Relaxed structures: Cd2SnO4

Shear strain was applied to Cd2SnO4 between [001] and [010]. The strain is the decrease of the right angle between them, in hundredths of a radian. Only the atoms relaxed in the strained cells.

Cd2SnO4 (Pbam), relaxed in PBEsol+D3 (SIESTA):
{"group": "Pbam", "cell": {"a": 5.606, "b": 9.864, "c": 3.217}, "sites": [["Cd", "4g", 0.0629, 0.3229, 0], ["O", "4g", 0.239, 0.0388, 0], ["O", "4h", 0.1356, 0.804, 0.5], ["Sn", "2b", 0, 0, 0.5]]}

Cd2SnO4 (Pbam), +1.2% shear strain between [001] and [010], relaxed in HSE06 (our DFT code):
{"group": "P2_1/c", "cell": {"a": 3.194, "b": 5.568, "c": 9.969, "beta": 90.69}, "sites": [["Cd", "4e", 0.0016, 0.5583, 0.8232], ["O", "4e", 0.0009, 0.7334, 0.5411], ["O", "4e", 0.4962, 0.6377, 0.3096], ["Sn", "2b", 0.5, 0, 0]]}

Cd2SnO4 (Pbam), +1.2% shear strain between [001] and [010], relaxed in PBEsol (our DFT code):
{"group": "P2_1/c", "cell": {"a": 3.199, "b": 5.571, "c": 9.929, "beta": 90.69}, "sites": [["Cd", "4e", 0.0021, 0.5604, 0.8236], ["O", "4e", 0.001, 0.7371, 0.5391], ["O", "4e", 0.4964, 0.6348, 0.3068], ["Sn", "2b", 0.5, 0, 0]]}

Cd2SnO4 (Pbam), +1.2% shear strain between [001] and [010], relaxed in r2SCAN (our DFT code):
{"group": "P2_1/c", "cell": {"a": 3.2, "b": 5.587, "c": 9.934, "beta": 90.69}, "sites": [["Cd", "4e", 0.002, 0.56, 0.8234], ["O", "4e", 0.001, 0.7343, 0.5407], ["O", "4e", 0.4968, 0.636, 0.3082], ["Sn", "2b", 0.5, 0, 0]]}

Cd2SnO4 (Pbam), +2.4% shear strain between [001] and [010], relaxed in HSE06 (our DFT code):
{"group": "P2_1/c", "cell": {"a": 3.194, "b": 5.568, "c": 9.97, "beta": 91.38}, "sites": [["Cd", "4e", 0.0032, 0.5583, 0.8233], ["O", "4e", 0.0018, 0.7333, 0.5412], ["O", "4e", 0.4924, 0.6378, 0.3097], ["Sn", "2b", 0.5, 0, 0]]}

Cd2SnO4 (Pbam), +2.4% shear strain between [001] and [010], relaxed in PBEsol (our DFT code):
{"group": "P2_1/c", "cell": {"a": 3.2, "b": 5.571, "c": 9.929, "beta": 91.38}, "sites": [["Cd", "4e", 0.0042, 0.5604, 0.8237], ["O", "4e", 0.0019, 0.737, 0.5391], ["O", "4e", 0.4929, 0.635, 0.3068], ["Sn", "2b", 0.5, 0, 0]]}

Cd2SnO4 (Pbam), +2.4% shear strain between [001] and [010], relaxed in r2SCAN (our DFT code):
{"group": "P2_1/c", "cell": {"a": 3.2, "b": 5.587, "c": 9.935, "beta": 91.38}, "sites": [["Cd", "4e", 0.0041, 0.56, 0.8234], ["O", "4e", 0.002, 0.7343, 0.5407], ["O", "4e", 0.4936, 0.636, 0.3082], ["Sn", "2b", 0.5, 0, 0]]}

Cd2SnO4 (Pbam), +3.6% shear strain between [001] and [010], relaxed in HSE06 (our DFT code):
{"group": "P2_1/c", "cell": {"a": 3.195, "b": 5.568, "c": 9.97, "beta": 92.06}, "sites": [["Cd", "4e", 0.0047, 0.5583, 0.8235], ["O", "4e", 0.0028, 0.7333, 0.5412], ["O", "4e", 0.4886, 0.638, 0.3098], ["Sn", "2b", 0.5, 0, 0]]}

Cd2SnO4 (Pbam), +3.6% shear strain between [001] and [010], relaxed in PBEsol (our DFT code):
{"group": "P2_1/c", "cell": {"a": 3.2, "b": 5.571, "c": 9.93, "beta": 92.06}, "sites": [["Cd", "4e", 0.0061, 0.5604, 0.8238], ["O", "4e", 0.0029, 0.737, 0.5392], ["O", "4e", 0.4894, 0.6353, 0.3069], ["Sn", "2b", 0.5, 0, 0]]}

Cd2SnO4 (Pbam), +3.6% shear strain between [001] and [010], relaxed in r2SCAN (our DFT code):
{"group": "P2_1/c", "cell": {"a": 3.2, "b": 5.587, "c": 9.936, "beta": 92.06}, "sites": [["Cd", "4e", 0.006, 0.5599, 0.8236], ["O", "4e", 0.0031, 0.7343, 0.5408], ["O", "4e", 0.4904, 0.6362, 0.3082], ["Sn", "2b", 0.5, 0, 0]]}

Cd2SnO4 (Pbam), +3.6% shear strain between [001] and [010], relaxed in PBEsol+D3 (SIESTA):
{"group": "P2_1/c", "cell": {"a": 3.218, "b": 5.606, "c": 9.865, "beta": 92.06}, "sites": [["Cd", "4e", 0.0076, 0.5628, 0.8232], ["O", "4e", 0.0032, 0.739, 0.5388], ["O", "4e", 0.4925, 0.6358, 0.3041], ["Sn", "2b", 0.5, 0, 0]]}
